Relaxed structures: CsPbTlCl6

Films of CsPbTlCl6 with (11-20) faces were cut to different thicknesses. Each has the bulk's composition, and bare surfaces. The in-plane lattice was held at the bulk's, and all atoms relaxed.

CsPbTlCl6 (P312), relaxed in PBEsol (GPAW):
{"group": "P312", "cell": {"a": 7.2, "c": 7.335}, "sites": [["Cl", "6l", 0.0285, 0.3886, 0.2916], ["Cs", "1a", 0, 0, 0], ["Pb", "1f", "2/3", "1/3", 0.5], ["Tl", "1d", "1/3", "2/3", 0.5]]}

CsPbTlCl6 (P312), relaxed in HSE06 (VASP):
{"group": "P312", "cell": {"a": 7.29, "c": 7.528}, "sites": [["Cl", "6l", 0.0309, 0.3898, 0.2982], ["Cs", "1a", 0, 0, 0], ["Pb", "1f", "2/3", "1/3", 0.5], ["Tl", "1d", "1/3", "2/3", 0.5]]}

The (11-20) surface of CsPbTlCl6 (P312), 3.6 Å film, relaxed in r2SCAN (VASP):
9
Lattice="7.49 0 0 0 12.5619 0 0 0 15.9994" pbc="T T F"
Cl 4.63 0.441 6.303
Cl 1.987 3.421 7.074
Cl 2.045 8.77 7.08
Tl 3.745 2.014 8
Cs 0 6.199 8
Pb 3.745 10.491 8
Cl 5.503 3.421 8.925
Cl 5.445 8.77 8.92
Cl 2.86 0.441 9.696

The (11-20) surface of CsPbTlCl6 (P312), 3.6 Å film, relaxed in PBEsol (GPAW):
9
Lattice="7.3361 0 0 0 12.4685 0 0 0 15.9994" pbc="T T F"
Cl 4.526 0.403 6.312
Cl 1.914 3.396 7.091
Cl 1.975 8.72 7.072
Tl 3.668 1.989 8
Cs 0 6.183 8
Pb 3.668 10.429 8
Cl 5.422 3.396 8.908
Cl 5.361 8.72 8.927
Cl 2.81 0.403 9.687

The (11-20) surface of CsPbTlCl6 (P312), 3.6 Å film, relaxed in HSE06 (VASP):
9
Lattice="7.5239 0 0 0 12.6296 0 0 0 15.9994" pbc="T T F"
Cl 4.635 0.462 6.318
Cl 2.028 3.446 7.064
Cl 2.051 8.808 7.123
Tl 3.762 2.033 8
Cs 0 6.213 8
Pb 3.762 10.526 8
Cl 5.496 3.446 8.935
Cl 5.473 8.808 8.876
Cl 2.889 0.462 9.682

The (11-20) surface of CsPbTlCl6 (P312), 7.2 Å film, relaxed in r2SCAN (VASP):
18
Lattice="7.49 0 0 0 12.5619 0 0 0 19.6025" pbc="T T F"
Cl 1.8 3.443 6.588
Cl 1.574 12.446 7.628
Cl 1.551 8.674 7.87
Pb 3.444 10.396 7.855
Cl 5.089 0.906 7.965
Tl 2.976 2.092 8.211
Cs 0.358 5.604 9.043
Cl 4.232 4.476 9.096
Cl 5.565 8.491 9.118
Cl 1.925 2.21 10.484
Cl 3.258 10.757 10.506
Cs 7.132 11.884 10.56
Tl 4.514 8.373 11.392
Cl 2.401 7.187 11.638
Cl 5.939 2.393 11.732
Pb 4.046 4.115 11.748
Cl 5.916 6.165 11.974
Cl 5.69 9.724 13.014

The (11-20) surface of CsPbTlCl6 (P312), 7.2 Å film, relaxed in PBEsol (GPAW):
18
Lattice="7.3361 0 0 0 12.4685 0 0 0 19.6025" pbc="T T F"
Cl 1.818 3.436 6.617
Cl 1.502 8.593 7.604
Cl 1.462 12.382 7.739
Pb 3.342 10.346 7.861
Cl 4.975 0.778 8.044
Tl 2.915 2.065 8.271
Cs 0.395 5.681 8.911
Cl 4.313 4.313 9.095
Cl 5.472 8.513 9.073
Cl 1.864 2.279 10.53
Cl 3.023 10.547 10.507
Cs 6.941 11.916 10.692
Tl 4.421 8.299 11.332
Cl 2.361 7.013 11.559
Pb 3.994 4.112 11.741
Cl 5.874 6.148 11.863
Cl 5.834 2.359 11.999
Cl 5.518 9.67 12.985

The (11-20) surface of CsPbTlCl6 (P312), 7.2 Å film, relaxed in HSE06 (VASP):
18
Lattice="7.5239 0 0 0 12.6296 0 0 0 19.6025" pbc="T T F"
Cl 1.966 3.533 6.638
Cl 1.476 8.717 7.484
Cl 1.538 12.573 7.638
Pb 3.332 10.448 7.809
Cl 5.065 0.802 7.972
Tl 3.022 2.079 8.228
Cs 0.366 5.796 8.929
Cl 4.535 4.307 9.149
Cl 5.515 8.576 9.114
Cl 2.009 2.262 10.489
Cl 2.989 10.622 10.454
Cs 7.157 12.111 10.673
Tl 4.502 8.394 11.375
Cl 2.459 7.116 11.63
Pb 4.192 4.133 11.794
Cl 5.986 6.258 11.965
Cl 6.047 2.403 12.119
Cl 5.558 9.848 12.965

The (11-20) surface of CsPbTlCl6 (P312), 10.8 Å film, relaxed in r2SCAN (VASP):
27
Lattice="7.49 0 0 0 12.5619 0 0 0 23.2056" pbc="T T F"
Cl 1.745 3.188 6.35
Cl 1.048 8.828 7.253
Cl 1.044 0.006 8.123
Pb 2.853 10.409 8.148
Tl 2.621 2.153 8.338
Cs 7.378 5.852 8.453
Cl 4.258 4.253 8.779
Cl 4.629 8.259 9.216
Cl 4.333 0.699 9.355
Cl 1.2 2.994 10.297
Cl 2.032 10.016 10.736
Cl 1.976 6.258 11.269
Cs 0 0.055 11.603
Pb 3.745 4.108 11.603
Tl 3.745 8.184 11.603
Cl 5.514 6.258 11.937
Cl 5.458 10.016 12.47
Cl 6.29 2.994 12.908
Cl 3.157 0.699 13.851
Cl 2.861 8.259 13.989
Cl 3.232 4.253 14.427
Cs 0.112 5.852 14.752
Tl 4.869 2.153 14.868
Cl 6.446 0.006 15.083
Pb 4.637 10.409 15.058
Cl 6.442 8.828 15.953
Cl 5.745 3.188 16.856

The (11-20) surface of CsPbTlCl6 (P312), 10.8 Å film, relaxed in PBEsol (GPAW):
27
Lattice="7.3361 0 0 0 12.4685 0 0 0 23.2056" pbc="T T F"
Cl 1.668 3.227 6.399
Cl 0.993 8.743 7.239
Pb 2.795 10.32 8.143
Cl 1.005 0.012 8.164
Tl 2.6 2.119 8.32
Cs 7.276 5.797 8.432
Cl 4.238 4.179 8.81
Cl 4.393 0.605 9.03
Cl 4.574 8.231 9.236
Cl 1.233 2.938 10.321
Cl 1.976 9.973 10.715
Cl 1.905 6.251 11.249
Cs 0 0.068 11.603
Pb 3.668 4.137 11.603
Tl 3.668 8.16 11.603
Cl 5.431 6.251 11.957
Cl 5.36 9.973 12.49
Cl 6.103 2.938 12.885
Cl 2.762 8.231 13.969
Cl 2.943 0.605 14.175
Cl 3.098 4.179 14.395
Cs 0.06 5.797 14.773
Tl 4.736 2.119 14.886
Cl 6.331 0.012 15.042
Pb 4.542 10.32 15.063
Cl 6.343 8.743 15.966
Cl 5.668 3.227 16.806

The (11-20) surface of CsPbTlCl6 (P312), 14.4 Å film, relaxed in r2SCAN (VASP):
36
Lattice="7.49 0 0 0 12.5619 0 0 0 26.8087" pbc="T T F"
Cl 3.082 3.757 6.918
Cl 1.503 8.788 7.583
Cl 5.309 0.419 8.335
Cl 1.742 0.223 8.369
Pb 3.359 10.397 8.38
Tl 3.531 2.117 8.64
Cs 0.201 5.839 8.712
Cl 5.69 8.771 9.388
Cl 5.445 3.395 10.075
Cl 1.976 3.075 10.469
Cl 3.085 6.463 10.505
Cl 2.814 10.224 11.077
Cs 7.307 0.395 11.392
Tl 4.642 8.252 11.644
Pb 3.905 4.362 12.184
Cl 6.272 6.267 12.173
Cl 6.044 10.003 12.906
Cl 4.186 1.467 12.986
Cl 3.304 7.748 13.823
Cl 1.446 3.722 13.902
Pb 3.585 10.643 14.624
Cl 1.218 12.548 14.635
Tl 2.848 1.971 15.165
Cs 0.183 6.676 15.416
Cl 4.676 3.943 15.732
Cl 4.405 0.182 16.303
Cl 5.514 9.356 16.339
Cl 2.045 9.676 16.734
Cl 1.8 2.49 17.421
Cs 7.289 12.12 18.097
Tl 3.959 8.398 18.168
Pb 4.131 4.117 18.428
Cl 5.748 6.504 18.439
Cl 2.181 6.7 18.474
Cl 5.987 2.507 19.225
Cl 4.408 10.038 19.89

The (11-20) surface of CsPbTlCl6 (P312), 14.4 Å film, relaxed in PBEsol (GPAW):
36
Lattice="7.3361 0 0 0 12.4685 0 0 0 26.8087" pbc="T T F"
Cl 2.978 3.73 6.955
Cl 1.493 8.711 7.609
Cl 5.212 0.407 8.37
Cl 1.679 0.222 8.455
Pb 3.302 10.334 8.451
Tl 3.45 2.112 8.68
Cs 0.205 5.819 8.747
Cl 5.578 8.696 9.408
Cl 5.351 3.367 10.092
Cl 1.909 3.073 10.509
Cl 2.997 6.398 10.554
Cl 2.736 10.134 11.122
Cs 7.142 0.405 11.418
Tl 4.542 8.182 11.664
Pb 3.827 4.308 12.216
Cl 6.165 6.217 12.187
Cl 5.935 9.935 12.914
Cl 4.111 1.464 12.965
Cl 3.225 7.698 13.844
Cl 1.401 3.701 13.895
Pb 3.509 10.542 14.593
Cl 1.171 12.452 14.622
Tl 2.794 1.947 15.145
Cs 0.194 6.639 15.39
Cl 4.6 3.9 15.686
Cl 4.339 0.163 16.254
Cl 5.427 9.307 16.299
Cl 1.985 9.602 16.717
Cl 1.758 2.462 17.4
Tl 3.886 8.346 18.128
Cs 7.131 12.053 18.061
Pb 4.034 4.1 18.358
Cl 5.657 6.456 18.354
Cl 2.124 6.641 18.439
Cl 5.844 2.477 19.2
Cl 4.358 9.964 19.853

The (11-20) surface of CsPbTlCl6 (P312), 14.4 Å film, relaxed in HSE06 (VASP):
36
Lattice="7.5239 0 0 0 12.6296 0 0 0 26.8087" pbc="T T F"
Cl 3.04 3.736 6.79
Cl 1.415 8.822 7.236
Cl 1.711 0.204 8.065
Pb 3.26 10.411 8.082
Cl 5.252 0.381 8.274
Tl 3.499 2.074 8.455
Cs 0.115 5.977 8.617
Cl 5.543 8.797 9.314
Cl 5.468 3.446 9.845
Cl 2.062 2.875 10.406
Cl 2.981 6.48 10.411
Cl 2.598 10.244 10.71
Cs 7.371 0.229 11.238
Tl 4.415 8.368 11.538
Pb 3.987 4.36 11.983
Cl 6.079 6.456 12.233
Cl 5.749 10.159 12.78
Cl 4.576 1.703 13.181
Cl 2.948 8.017 13.627
Cl 1.775 3.844 14.029
Cl 1.445 0.142 14.575
Pb 3.537 10.675 14.826
Tl 3.109 2.053 15.271
Cs 0.153 6.544 15.571
Cl 4.926 3.929 16.099
Cl 4.543 0.165 16.397
Cl 5.462 9.19 16.402
Cl 2.056 9.76 16.964
Cl 1.981 2.482 17.495
Cs 7.409 12.292 18.192
Tl 4.025 8.389 18.354
Cl 2.272 6.695 18.535
Pb 4.264 4.096 18.726
Cl 5.813 6.519 18.744
Cl 6.109 2.507 19.572
Cl 4.484 10.051 20.019
